Tetragonal CaAgTeF from first principles

CaAgTeF was derived from BaAgTeF (P4/nmm) by replacing Ba by Ca.

The geometry is from PBEsol (VASP, 520 eV cutoff) under symmetry constraints. Single-point runs followed with the hybrid HSE06@PBE (GPAW). Values from the machine-learned potential PET-OMAD-S follow a separate relaxation.

Computing times, on virtual CPUs of a shared Intel Xeon server
Method | k-points | One run
PBEsol (VASP) | 6×6×3 | not given
r2SCAN (GPAW) | 6×6×3 | 6.5 min on 2 CPUs
HSE06@PBE (GPAW) | 3×3×2 | 1.8 min on 2 CPUs
PET-OMAD-S | n/a | under 1 s on 1 CPU
One run is the wall time to compute the 8-atom cell from scratch, at fixed geometry with those k-points, plus any analysis of its bands, orbitals and charges, which differs between methods.

Spin-orbit coupling is left out of the properties listed below, though the crystal holds Te. The thermal expansion is from quasi-harmonic theory to first order, for the perfect crystal. Against 85 measured crystals, PBEsol's mean coefficient was typically 8% off in insulators and 12% in metals, mostly too low, and one time in ten a quarter off or more. The phonons were computed in supercells, with k-meshes of their own. The learned potential's expansion is only a rough guide: typically 10% off PBEsol's, and at times a third or more.

Property | Method and value
Band gap (eV) | PBEsol gives 1.34, HSE06@PBE gives 2.30
Formation energy (eV/atom) | PBEsol gives −1.888
Volume per atom (Å³) | PBEsol gives 20.08, PET-OMAD-S gives 20.12
Mean linear thermal expansion coefficient at 300 K (10⁻⁶/K) | PBEsol gives 20.3, PET-OMAD-S gives 24.3

In PBEsol the gap is direct; the valence edge is mainly Te p and Ag d; the conduction edge is mainly Te s and Ag s.

At 0 K, PBEsol finds no imaginary vibration at the zone centre.

The crystal is tetragonal (P4/nmm). Its primitive cell in extended XYZ format, in Å:
8
Lattice="4.1151 0 0 0 4.1151 0 0 0 9.4878" pbc="T T T"
F 0 0 0
F 2.058 2.058 0
Ag 2.058 2.058 4.744
Ag 0 0 4.744
Te 0 2.058 2.762
Te 2.058 0 6.726
Ca 2.058 0 1.215
Ca 0 2.058 8.273